Relaxed structures: MoWPt4

In MoWPt4, a fraction x of the Pt atoms was replaced by Pd. Every composition used one cell of 12 atoms with 8 of these sites, and the atoms and the lattice relaxed.

MoWPt4 (Pmmn), relaxed in r2SCAN (VASP):
{"group": "Pmmn", "origin": 2, "cell": {"a": 2.765, "b": 3.966, "c": 16.617}, "sites": [["Mo", "2a", 0.25, 0.25, 0.3754], ["Pt", "2a", 0.25, 0.25, 0.0433], ["Pt", "2a", 0.25, 0.25, 0.2065], ["Pt", "2a", 0.25, 0.25, 0.5434], ["Pt", "2a", 0.25, 0.25, 0.7069], ["W", "2a", 0.25, 0.25, 0.8746]]}

MoWPt4 (Pmmn), relaxed in PBEsol (VASP):
{"group": "Pmmn", "origin": 2, "cell": {"a": 2.749, "b": 3.943, "c": 16.517}, "sites": [["Mo", "2a", 0.25, 0.25, 0.3754], ["Pt", "2a", 0.25, 0.25, 0.0433], ["Pt", "2a", 0.25, 0.25, 0.2067], ["Pt", "2a", 0.25, 0.25, 0.5433], ["Pt", "2a", 0.25, 0.25, 0.7068], ["W", "2a", 0.25, 0.25, 0.8746]]}

Mo2W2PdPt7 (Pmm2), relaxed in PBEsol (VASP):
{"group": "Pmm2", "cell": {"a": 2.748, "b": 3.939, "c": 16.49}, "sites": [["Mo", "1a", 0, 0, 0.9993], ["Mo", "1d", 0.5, 0.5, 0.7501], ["Pd", "1a", 0, 0, 0.8329], ["Pt", "1a", 0, 0, 0.1678], ["Pt", "1a", 0, 0, 0.3317], ["Pt", "1a", 0, 0, 0.6701], ["Pt", "1d", 0.5, 0.5, 0.0811], ["Pt", "1d", 0.5, 0.5, 0.4183], ["Pt", "1d", 0.5, 0.5, 0.5821], ["Pt", "1d", 0.5, 0.5, "11/12"], ["W", "1a", 0, 0, 0.5006], ["W", "1d", 0.5, 0.5, 0.2494]]}

Mo2W2Pd7Pt (Pmm2), relaxed in PBEsol (VASP):
{"group": "Pmm2", "cell": {"a": 2.739, "b": 3.916, "c": 16.349}, "sites": [["Mo", "1a", 0, 0, 0.9993], ["Mo", "1d", 0.5, 0.5, 0.7503], ["Pd", "1a", 0, 0, 0.3344], ["Pd", "1a", 0, 0, 0.667], ["Pd", "1a", 0, 0, 0.8321], ["Pd", "1d", 0.5, 0.5, 0.0814], ["Pd", "1d", 0.5, 0.5, 0.4177], ["Pd", "1d", 0.5, 0.5, 0.5825], ["Pd", "1d", 0.5, 0.5, 0.9168], ["Pt", "1a", 0, 0, 0.1686], ["W", "1a", 0, 0, 0.5006], ["W", "1d", 0.5, 0.5, 0.2494]]}

MoWPd4 (Pmmn), relaxed in PBEsol (VASP):
{"group": "Pmmn", "origin": 2, "cell": {"a": 2.737, "b": 3.911, "c": 16.331}, "sites": [["Mo", "2a", 0.25, 0.25, 0.3754], ["Pd", "2a", 0.25, 0.25, 0.0423], ["Pd", "2a", 0.25, 0.25, 0.2074], ["Pd", "2a", 0.25, 0.25, 0.5424], ["Pd", "2a", 0.25, 0.25, 0.708], ["W", "2a", 0.25, 0.25, 0.8746]]}
